Relaxed structures: Zr3TiC2Sn2

A uniaxial stress strained Zr3TiC2Sn2 along [11-20]. Positive strain is tensile. The atoms and the rest of the lattice relaxed, so that the only stress is the imposed one.

Zr3TiC2Sn2 (P3m1), relaxed in PBEsol:
{"group": "P3m1", "cell": {"a": 3.286, "c": 14.391}, "sites": [["C", "1c", "2/3", "1/3", 0.4256], ["C", "1c", "2/3", "1/3", 0.9116], ["Sn", "1a", 0, 0, 0.6823], ["Sn", "1b", "1/3", "2/3", 0.1691], ["Ti", "1b", "1/3", "2/3", 0.8389], ["Zr", "1a", 0, 0, 0.0003], ["Zr", "1a", 0, 0, 0.3375], ["Zr", "1b", "1/3", "2/3", 0.5136]]}

Zr3TiC2Sn2 (P3m1), relaxed in HSE06:
{"group": "P3m1", "cell": {"a": 3.312, "c": 14.36}, "sites": [["C", "1c", "2/3", "1/3", 0.4256], ["C", "1c", "2/3", "1/3", 0.9114], ["Sn", "1a", 0, 0, 0.6819], ["Sn", "1b", "1/3", "2/3", 0.1696], ["Ti", "1b", "1/3", "2/3", 0.8391], ["Zr", "1a", 0, 0, 0.0004], ["Zr", "1a", 0, 0, 0.3384], ["Zr", "1b", "1/3", "2/3", 0.5126]]}

Zr3TiC2Sn2 (P3m1), +1.2% uniaxial strain along [11-20], relaxed in r2SCAN:
{"group": "Cm", "cell": {"a": 5.748, "b": 3.366, "c": 14.379, "beta": 90.04}, "sites": [["C", "2a", 0.166, 0.5, 0.9118], ["C", "2a", 0.1668, 0.5, 0.4256], ["Sn", "2a", 0.3358, 0, 0.1694], ["Sn", "2a", 0.4978, 0.5, 0.682], ["Ti", "2a", 0.3332, 0, 0.8389], ["Zr", "2a", 0, 0, 0.0003], ["Zr", "2a", 0.0003, 0, 0.3381], ["Zr", "2a", 0.3333, 0, 0.5129]]}

Zr3TiC2Sn2 (P3m1), +1.2% uniaxial strain along [11-20], relaxed in PBEsol:
{"group": "Cm", "cell": {"a": 5.684, "b": 3.326, "c": 14.325, "beta": 90.03}, "sites": [["C", "2a", 0.1661, 0.5, 0.9117], ["C", "2a", 0.1668, 0.5, 0.4256], ["Sn", "2a", 0.336, 0, 0.1693], ["Sn", "2a", 0.4976, 0.5, 0.6822], ["Ti", "2a", 0.333, 0, 0.8389], ["Zr", "2a", 0.0002, 0, 0.0002], ["Zr", "2a", 0.0005, 0, 0.3379], ["Zr", "2a", 0.3331, 0, 0.5132]]}

Zr3TiC2Sn2 (P3m1), +1.2% uniaxial strain along [11-20], relaxed in HSE06:
{"group": "Cm", "cell": {"a": 5.724, "b": 3.352, "c": 14.321, "beta": 90.03}, "sites": [["C", "2a", 0.166, 0.5, 0.9115], ["C", "2a", 0.1668, 0.5, 0.4256], ["Sn", "2a", 0.3356, 0, 0.1696], ["Sn", "2a", 0.4981, 0.5, 0.6819], ["Ti", "2a", 0.3333, 0, 0.8392], ["Zr", "2a", 0, 0, 0.0003], ["Zr", "2a", 0.0003, 0, 0.3385], ["Zr", "2a", 0.3333, 0, 0.5124]]}

Zr3TiC2Sn2 (P3m1), +2.4% uniaxial strain along [11-20], relaxed in r2SCAN:
{"group": "Cm", "cell": {"a": 5.734, "b": 3.406, "c": 14.338, "beta": 90.07}, "sites": [["C", "2a", 0.1654, 0.5, 0.9119], ["C", "2a", 0.167, 0.5, 0.4255], ["Sn", "2a", 0.3382, 0, 0.1694], ["Sn", "2a", 0.4956, 0.5, 0.682], ["Ti", "2a", 0.3332, 0, 0.839], ["Zr", "2a", 0, 0, 0.0002], ["Zr", "2a", 0.0005, 0, 0.3382], ["Zr", "2a", 0.3334, 0, 0.5128]]}

Zr3TiC2Sn2 (P3m1), +2.4% uniaxial strain along [11-20], relaxed in PBEsol:
{"group": "Cm", "cell": {"a": 5.674, "b": 3.365, "c": 14.271, "beta": 90.06}, "sites": [["C", "2a", 0.1656, 0.5, 0.9119], ["C", "2a", 0.1669, 0.5, 0.4256], ["Sn", "2a", 0.3386, 0, 0.1693], ["Sn", "2a", 0.4953, 0.5, 0.6821], ["Ti", "2a", 0.3326, 0, 0.8389], ["Zr", "2a", 0.0005, 0, 0.0001], ["Zr", "2a", 0.001, 0, 0.3381], ["Zr", "2a", 0.3329, 0, 0.513]]}

Zr3TiC2Sn2 (P3m1), +2.4% uniaxial strain along [11-20], relaxed in HSE06:
{"group": "Cm", "cell": {"a": 5.712, "b": 3.392, "c": 14.281, "beta": 90.07}, "sites": [["C", "2a", 0.1654, 0.5, 0.9117], ["C", "2a", 0.167, 0.5, 0.4256], ["Sn", "2a", 0.3378, 0, 0.1695], ["Sn", "2a", 0.4962, 0.5, 0.6819], ["Ti", "2a", 0.3332, 0, 0.8392], ["Zr", "2a", 0, 0, 0.0002], ["Zr", "2a", 0.0006, 0, 0.3386], ["Zr", "2a", 0.3333, 0, 0.5123]]}

Zr3TiC2Sn2 (P3m1), +3.6% uniaxial strain along [11-20], relaxed in r2SCAN:
{"group": "Cm", "cell": {"a": 5.718, "b": 3.446, "c": 14.3, "beta": 90.11}, "sites": [["C", "2a", 0.1647, 0.5, 0.9121], ["C", "2a", 0.1671, 0.5, 0.4255], ["Sn", "2a", 0.3407, 0, 0.1694], ["Sn", "2a", 0.4935, 0.5, 0.6819], ["Ti", "2a", 0.3331, 0, 0.8391], ["Zr", "2a", 0, 0, 0.0001], ["Zr", "2a", 0.0008, 0, 0.3383], ["Zr", "2a", 0.3334, 0, 0.5126]]}

Zr3TiC2Sn2 (P3m1), +3.6% uniaxial strain along [11-20], relaxed in PBEsol:
{"group": "Cm", "cell": {"a": 5.66, "b": 3.404, "c": 14.227, "beta": 90.09}, "sites": [["C", "2a", 0.165, 0.5, 0.912], ["C", "2a", 0.1671, 0.5, 0.4255], ["Sn", "2a", 0.3412, 0, 0.1693], ["Sn", "2a", 0.4929, 0.5, 0.6821], ["Ti", "2a", 0.3323, 0, 0.839], ["Zr", "2a", 0.0007, 0, 0], ["Zr", "2a", 0.0014, 0, 0.3383], ["Zr", "2a", 0.3327, 0, 0.5127]]}

Zr3TiC2Sn2 (P3m1), +3.6% uniaxial strain along [11-20], relaxed in HSE06:
{"group": "Cm", "cell": {"a": 5.698, "b": 3.431, "c": 14.247, "beta": 90.1}, "sites": [["C", "2a", 0.1647, 0.5, 0.9118], ["C", "2a", 0.1671, 0.5, 0.4255], ["Sn", "2a", 0.34, 0, 0.1695], ["Sn", "2a", 0.4942, 0.5, 0.6819], ["Ti", "2a", 0.3332, 0, 0.8393], ["Zr", "2a", 0, 0, 0], ["Zr", "2a", 0.0008, 0, 0.3387], ["Zr", "2a", 0.3333, 0, 0.5122]]}

Zr3TiC2Sn2 (P3m1), +3.6% uniaxial strain along [11-20], other dimensions held, relaxed in r2SCAN:
{"group": "Cm", "cell": {"a": 5.761, "b": 3.446, "c": 14.43, "beta": 90.0}, "sites": [["C", "2a", 0.165, 0.5, 0.9123], ["C", "2a", 0.167, 0.5, 0.4254], ["Sn", "2a", 0.3389, 0, 0.1694], ["Sn", "2a", 0.4951, 0.5, 0.6818], ["Ti", "2a", 0.3336, 0, 0.8397], ["Zr", "2a", 0.0007, 0, 0.3388], ["Zr", "2a", 0.3333, 0, 0.5119], ["Zr", "2a", 0.4997, 0.5, 0.9997]]}

Zr3TiC2Sn2 (P3m1), +3.6% uniaxial strain along [11-20], other dimensions held, relaxed in PBEsol:
{"group": "Cm", "cell": {"a": 5.692, "b": 3.404, "c": 14.391, "beta": 90.0}, "sites": [["C", "2a", 0.1652, 0.5, 0.9122], ["C", "2a", 0.167, 0.5, 0.4254], ["Sn", "2a", 0.3396, 0, 0.1694], ["Sn", "2a", 0.4944, 0.5, 0.6819], ["Ti", "2a", 0.3327, 0, 0.8397], ["Zr", "2a", 0.0003, 0, 0.9996], ["Zr", "2a", 0.0013, 0, 0.3388], ["Zr", "2a", 0.3327, 0, 0.512]]}

Zr3TiC2Sn2 (P3m1), +3.6% uniaxial strain along [11-20], other dimensions held, relaxed in HSE06:
{"group": "Cm", "cell": {"a": 5.737, "b": 3.431, "c": 14.36, "beta": 90.0}, "sites": [["C", "2a", 0.165, 0.5, 0.912], ["C", "2a", 0.167, 0.5, 0.4255], ["Sn", "2a", 0.3384, 0, 0.1696], ["Sn", "2a", 0.4956, 0.5, 0.6818], ["Ti", "2a", 0.3336, 0, 0.8398], ["Zr", "2a", 0.0008, 0, 0.3391], ["Zr", "2a", 0.3332, 0, 0.5117], ["Zr", "2a", 0.4998, 0.5, 0.9997]]}
